Relaxed structures: TiSSe

The amount of As in a sheet of TiSSe was varied, by putting it in place of one S atom in cells of 36, 21 and 12 atoms. In each cell the atoms and the in-plane lattice relaxed.

As substituting for S in a sheet of TiSSe, 8.33% As, relaxed in PBE:
36
Lattice="-10.4287 6.021 0 0 -12.042 0 0 0 15.9825" pbc="T T F"
As 0 0 6.308
S -1.753 -9.035 6.515
S -6.948 -6.006 6.515
S -3.476 -6.021 6.528
S 0 -6.034 6.527
S -8.675 -3.014 6.515
S -5.203 -3.004 6.527
S -1.728 -3.022 6.515
S -6.952 0 6.528
S -3.481 0.015 6.515
S -8.701 2.999 6.515
S -5.225 3.017 6.527
Ti 0 -10.051 7.848
Ti -6.949 -4.012 7.848
Ti 0 -4.019 7.848
Ti -1.725 -0.996 7.848
Ti -3.48 2.009 7.848
Ti -8.704 5.025 7.848
Ti -5.227 -7.015 7.861
Ti -1.74 -7.04 7.861
Ti -3.462 -4.007 7.861
Ti -8.689 -1.019 7.861
Ti -5.202 -0.994 7.861
Ti -6.967 2.014 7.861
Se -3.478 -8.028 9.487
Se 0 -8.026 9.489
Se -8.689 -5.017 9.481
Se -5.213 -5.016 9.487
Se -1.737 -5.019 9.487
Se -6.951 -2.007 9.487
Se -3.478 -2.008 9.489
Se 0 -2.008 9.481
Se -8.691 1.002 9.487
Se -5.215 1.005 9.487
Se -1.739 1.004 9.481
Se -6.95 4.013 9.489

As substituting for S in a sheet of TiSSe, 14.3% As, relaxed in PBE:
21
Lattice="-6.9405 -6.0106 0 8.6756 -3.0053 0 0 0 15.9825" pbc="T T F"
As 0 0 6.313
S -3.473 -5.992 6.518
S -0.015 -6.022 6.518
S 3.481 -6.01 6.521
S -1.718 -3.012 6.518
S 1.73 -3.015 6.521
S 5.199 -2.996 6.521
Ti -1.752 -7.012 7.855
Ti 1.733 -7.025 7.855
Ti -3.462 -3.992 7.855
Ti 0.009 -4.022 7.855
Ti 3.47 -4.007 7.868
Ti 6.953 -4.003 7.855
Ti 1.725 -0.993 7.855
Se -0.002 -8.013 9.493
Se -5.203 -5.008 9.493
Se -1.735 -5.009 9.496
Se 1.735 -5.008 9.5
Se 5.204 -5.01 9.5
Se -0.001 -2.006 9.493
Se 3.472 -2.004 9.5

As substituting for S in a sheet of TiSSe, 25% As, relaxed in PBE:
12
Lattice="-6.9245 0 0 3.4622 -5.9968 0 0 0 15.9825" pbc="T T F"
As 0 0 6.309
S 0 -5.984 6.515
S -1.72 -3.005 6.515
S 1.72 -3.005 6.515
Ti 0 -3.998 7.845
Ti -3.462 -3.997 7.876
Ti -5.192 -1 7.876
Ti -1.732 -1 7.876
Se -1.732 -4.998 9.506
Se 1.732 -4.998 9.506
Se -3.462 -1.999 9.527
Se 0 -1.998 9.506
